Hexagonal Ti5VSn3 from first principles

The starting structure is that of Ti5MnSn3 (P63/mcm), with Mn replaced by V.

VASP relaxed the atoms and the lattice in PBE, with PBE PAW potentials (Ti_pv, V_pv, Sn_d), a 520 eV cutoff, Gaussian smearing of 0.1 eV and 4×4×5 k-points along the computed cell's own vectors. The spins are collinear and spin–orbit coupling is left out, so no moment has an orbital part. An atom's moment is the part within a sphere round it, so the atoms' moments needn't add up to the cell's.

Computing times, on virtual CPUs of a shared Intel Xeon server
Method | k-points | Work | Runs | Total CPU time
PBE (VASP) | 4×4×5 | 1 cell of 18 atoms, relaxed | 3 | 74 min
A total includes any relaxation, mostly from another method's geometry, and further runs for band edges, spin states, other properties or references, whose cells and meshes can differ.

The PBE formation energy is against the pure elements, each relaxed by the same method, and has no fitted corrections. In a test on known compounds, such values lay typically 0.05 eV per atom from measured enthalpies, and over 0.18 in one case of ten. It doesn't show whether the crystal is stable against other compounds.

The crystal is hexagonal (P63/mcm). Its 18-atom cell in fractional coordinates:
a, b, c = 8.229, 8.229, 5.563 Å; α, β, γ = 90°, 90°, 120°
Ti 0 0.7302 0.25
Ti 0 0.2698 0.75
Ti 0.2698 0.2698 0.25
Ti 0.7302 0.7302 0.75
Ti 0.7302 0 0.25
Ti 0.2698 0 0.75
Ti 0.6667 0.3333 0
Ti 0.3333 0.6667 0
Ti 0.3333 0.6667 0.5
Ti 0.6667 0.3333 0.5
V 0 0 0
V 0 0 0.5
Sn 0 0.3796 0.25
Sn 0 0.6204 0.75
Sn 0.6204 0.6204 0.25
Sn 0.3796 0.3796 0.75
Sn 0.3796 0 0.25
Sn 0.6204 0 0.75

Spin moments in μB, in the same order of atoms:
PBE: 0.00 0.00 0.00 0.00 0.00 0.00 0.00 0.00 0.00 0.00 0.00 0.00 0.00 0.00 0.00 0.00 0.00 0.00

Property | Method and value
Net spin moment of the 18-atom cell | PBE gives 0.00 μB
Formation energy | PBE gives −0.279 eV/atom
Volume | PBE gives 18.12 Å³ per atom

In PBE the state given has no atom with a moment of 0.1 μB or more, and no gap or one of under 0.1 eV. Its spins started with sizes of 2.5 μB on V. The crystal was first relaxed from a start with parallel spins, and one other pattern of signs was then tried at that geometry. That ended with much the same moments as the first. An order that wasn't tried may lie lower. The relaxation kept the symmetry of the atoms and their starting spins. Any distortions of under 0.02 Å were then averaged out.